Crystal record: Hf4WCr (P4/mmm)

This crystal was modelled from Ta4WMo (P4/mmm) by replacing Mo by Cr, then replacing Ta by Hf.

We optimised the atoms and lattice with plane-wave r2SCAN in our DFT code, keeping the symmetry. We then ran optB86b-vdW+SOC (VASP) on the result. For comparison we relaxed it with the hybrid HSE06 (our DFT code) and PBEsol (our DFT code).

Computing times, on virtual CPUs of a shared AMD EPYC server
Method | k-points | One run
r2SCAN (our DFT code) | 12×12×4 | 1.8 min on 2 CPUs
r2SCAN (VASP) | 12×12×4 | not given
PBEsol (our DFT code) | 12×12×4 | 93 s on 1 CPU
optB86b-vdW+SOC (VASP) | 12×12×4 | not given
SCAN+rVV10 (VASP) | 12×12×4 | not given
LAK (VASP) | 12×12×4 | not given
HSE06 (our DFT code) | 10×10×3 | 74 s on 12 CPUs
PBEsol+DMFT (w2dynamics) | 12×12×4 | not given
One run is the wall time to compute the 6-atom cell from scratch, at fixed geometry with those k-points, plus any analysis of its bands, orbitals and charges, which differs between methods. DMFT's k-points and times are for primitive cells, which can have fewer atoms, and one run covers its bands and all the iterations of its loop.

r2SCAN tends to overstate a metal's moments. HSE06 tends to make a metal's bands too wide and its moments too large, so a GGA is often nearer to measurement. The density of states is a broadened average over interpolated bands, and can be 20% or more from the value at the Fermi level itself. Bulk Hf4WCr was computed with parallel spins. At its relaxed geometry under PBEsol, the lower of two antiparallel starts ends within 15 meV per magnetic atom, so the true order is left open. That test may not hold for r2SCAN, which finds much larger moments.

Property | r2SCAN | HSE06 | PBEsol | optB86b-vdW+SOC
Formation energy (eV/atom) | 0.171 | 0.217 | 0.152 | n/a
Spin moment per atom (μB) | 0.43 | 0.09 | 0.15 | 0.26
Volume per atom (Å³) | 19.63 | 20.37 | 18.55 | n/a
Bulk modulus (GPa) | n/a | n/a | 131 | n/a
Density of states at E_F (states/eV per atom) | 1.25 | 0.68 | 1.49 | 1.63
Shear modulus (GPa) | n/a | n/a | 41 | n/a
Debye temperature from elasticity (K) | n/a | n/a | 217 | n/a
Highest phonon at Γ (cm⁻¹) | 169 | 180 | 163 | n/a

It has no band gap in r2SCAN. It has none in HSE06 either. The machine-learned potential SevenNet-l3i5 has no result, as it relaxes the crystal to another structure. Dynamical mean-field theory (PBEsol+DMFT in w2dynamics; U = 4.5 eV and J = 0.7 eV on Cr d) describes the paramagnet at 600 K. Such results depend on U and J. The paramagnet is a bad metal, in which d electrons of Cr scatter too strongly to form quasiparticles, so it has no mass enhancement. It has unscreened d moments of up to 2.7 μB.

At 0 K, r2SCAN finds no imaginary vibration at the zone centre. In r2SCAN it is unstable against its elements.

Tetragonal, P4/mmm (No. 123), with a = 3.373 Å, c = 10.350 Å
Cr 1d (1/2, 1/2, 1/2)
Hf 2g (0, 0, 0.3450), 2h (1/2, 1/2, 0.1509)
W 1a (0, 0, 0)